Relaxed structures: In3S4

A uniaxial stress strained In3S4 along [010]. Positive strain is tensile. The atoms and the rest of the lattice relaxed, so that the only stress is the imposed one.

In3S4 (Cmmm), relaxed in BEEF-vdW (VASP):
{"group": "Cmmm", "cell": {"a": 7.933, "b": 10.806, "c": 3.893}, "sites": [["In", "2a", 0, 0, 0], ["In", "4f", 0.25, 0.25, 0.5], ["S", "4h", 0.2306, 0, 0.5], ["S", "4i", 0, 0.2475, 0]]}

In3S4 (Cmmm), relaxed in vdW-DF-cx (SIESTA):
{"group": "Cmmm", "cell": {"a": 7.802, "b": 10.706, "c": 3.85}, "sites": [["In", "2a", 0, 0, 0], ["In", "4f", 0.25, 0.25, 0.5], ["S", "4h", 0.2352, 0, 0.5], ["S", "4i", 0, 0.2501, 0]]}

In3S4 (Cmmm), -1% uniaxial strain along [010], relaxed in r2SCAN (VASP):
{"group": "Cmmm", "cell": {"a": 7.813, "b": 10.553, "c": 3.845}, "sites": [["In", "2a", 0, 0, 0], ["In", "4f", 0.25, 0.25, 0.5], ["S", "4h", 0.2318, 0, 0.5], ["S", "4i", 0, 0.2494, 0]]}

In3S4 (Cmmm), -1% uniaxial strain along [010], relaxed in PBEsol (VASP):
{"group": "Cmmm", "cell": {"a": 7.754, "b": 10.49, "c": 3.817}, "sites": [["In", "2a", 0, 0, 0], ["In", "4f", 0.25, 0.25, 0.5], ["S", "4h", 0.2331, 0, 0.5], ["S", "4i", 0, 0.2503, 0]]}

In3S4 (Cmmm), -1% uniaxial strain along [010], relaxed in BEEF-vdW (VASP):
{"group": "Cmmm", "cell": {"a": 7.958, "b": 10.698, "c": 3.902}, "sites": [["In", "2a", 0, 0, 0], ["In", "4f", 0.25, 0.25, 0.5], ["S", "4h", 0.2301, 0, 0.5], ["S", "4i", 0, 0.2486, 0]]}

In3S4 (Cmmm), -1% uniaxial strain along [010], relaxed in vdW-DF-cx (SIESTA):
{"group": "Cmmm", "cell": {"a": 7.821, "b": 10.599, "c": 3.858}, "sites": [["In", "2a", 0, 0, 0], ["In", "4f", 0.25, 0.25, 0.5], ["S", "4h", 0.2348, 0, 0.5], ["S", "4i", 0, 0.2515, 0]]}

In3S4 (Cmmm), -2% uniaxial strain along [010], relaxed in r2SCAN (VASP):
{"group": "Cmmm", "cell": {"a": 7.839, "b": 10.447, "c": 3.855}, "sites": [["In", "2a", 0, 0, 0], ["In", "4f", 0.25, 0.25, 0.5], ["S", "4h", 0.2312, 0, 0.5], ["S", "4i", 0, 0.2507, 0]]}

In3S4 (Cmmm), -2% uniaxial strain along [010], relaxed in PBEsol (VASP):
{"group": "Cmmm", "cell": {"a": 7.776, "b": 10.384, "c": 3.826}, "sites": [["In", "2a", 0, 0, 0], ["In", "4f", 0.25, 0.25, 0.5], ["S", "4h", 0.2325, 0, 0.5], ["S", "4i", 0, 0.2517, 0]]}

In3S4 (Cmmm), -2% uniaxial strain along [010], relaxed in BEEF-vdW (VASP):
{"group": "Cmmm", "cell": {"a": 7.985, "b": 10.59, "c": 3.912}, "sites": [["In", "2a", 0, 0, 0], ["In", "4f", 0.25, 0.25, 0.5], ["S", "4h", 0.2295, 0, 0.5], ["S", "4i", 0, 0.2497, 0]]}

In3S4 (Cmmm), -2% uniaxial strain along [010], relaxed in vdW-DF-cx (SIESTA):
{"group": "Cmmm", "cell": {"a": 7.842, "b": 10.492, "c": 3.865}, "sites": [["In", "2a", 0, 0, 0], ["In", "4f", 0.25, 0.25, 0.5], ["S", "4h", 0.2343, 0, 0.5], ["S", "4i", 0, 0.2529, 0]]}

In3S4 (Cmmm), -3% uniaxial strain along [010], relaxed in r2SCAN (VASP):
{"group": "Cmmm", "cell": {"a": 7.867, "b": 10.34, "c": 3.863}, "sites": [["In", "2a", 0, 0, 0], ["In", "4f", 0.25, 0.25, 0.5], ["S", "4h", 0.2304, 0, 0.5], ["S", "4i", 0, 0.252, 0]]}

In3S4 (Cmmm), -3% uniaxial strain along [010], relaxed in PBEsol (VASP):
{"group": "Cmmm", "cell": {"a": 7.804, "b": 10.278, "c": 3.832}, "sites": [["In", "2a", 0, 0, 0], ["In", "4f", 0.25, 0.25, 0.5], ["S", "4h", 0.2317, 0, 0.5], ["S", "4i", 0, 0.2531, 0]]}

In3S4 (Cmmm), -3% uniaxial strain along [010], relaxed in BEEF-vdW (VASP):
{"group": "Cmmm", "cell": {"a": 8.013, "b": 10.482, "c": 3.921}, "sites": [["In", "2a", 0, 0, 0], ["In", "4f", 0.25, 0.25, 0.5], ["S", "4h", 0.2287, 0, 0.5], ["S", "4i", 0, 0.251, 0]]}

In3S4 (Cmmm), -3% uniaxial strain along [010], relaxed in vdW-DF-cx (SIESTA):
{"group": "Cmmm", "cell": {"a": 7.863, "b": 10.385, "c": 3.872}, "sites": [["In", "2a", 0, 0, 0], ["In", "4f", 0.25, 0.25, 0.5], ["S", "4h", 0.2336, 0, 0.5], ["S", "4i", 0, 0.2544, 0]]}

In3S4 (Cmmm), -3% uniaxial strain along [010], other dimensions held, relaxed in r2SCAN (VASP):
{"group": "Cmmm", "cell": {"a": 7.788, "b": 10.34, "c": 3.836}, "sites": [["In", "2a", 0, 0, 0], ["In", "4f", 0.25, 0.25, 0.5], ["S", "4h", 0.2328, 0, 0.5], ["S", "4i", 0, 0.2525, 0]]}

In3S4 (Cmmm), -3% uniaxial strain along [010], other dimensions held, relaxed in PBEsol (VASP):
{"group": "Cmmm", "cell": {"a": 7.732, "b": 10.278, "c": 3.808}, "sites": [["In", "2a", 0, 0, 0], ["In", "4f", 0.25, 0.25, 0.5], ["S", "4h", 0.2341, 0, 0.5], ["S", "4i", 0, 0.2536, 0]]}

In3S4 (Cmmm), -3% uniaxial strain along [010], other dimensions held, relaxed in BEEF-vdW (VASP):
{"group": "Cmmm", "cell": {"a": 7.932, "b": 10.482, "c": 3.893}, "sites": [["In", "2a", 0, 0, 0], ["In", "4f", 0.25, 0.25, 0.5], ["S", "4h", 0.231, 0, 0.5], ["S", "4i", 0, 0.2515, 0]]}

In3S4 (Cmmm), -3% uniaxial strain along [010], other dimensions held, relaxed in vdW-DF-cx (SIESTA):
{"group": "Cmmm", "cell": {"a": 7.802, "b": 10.385, "c": 3.85}, "sites": [["In", "2a", 0, 0, 0], ["In", "4f", 0.25, 0.25, 0.5], ["S", "4h", 0.2356, 0, 0.5], ["S", "4i", 0, 0.2549, 0]]}
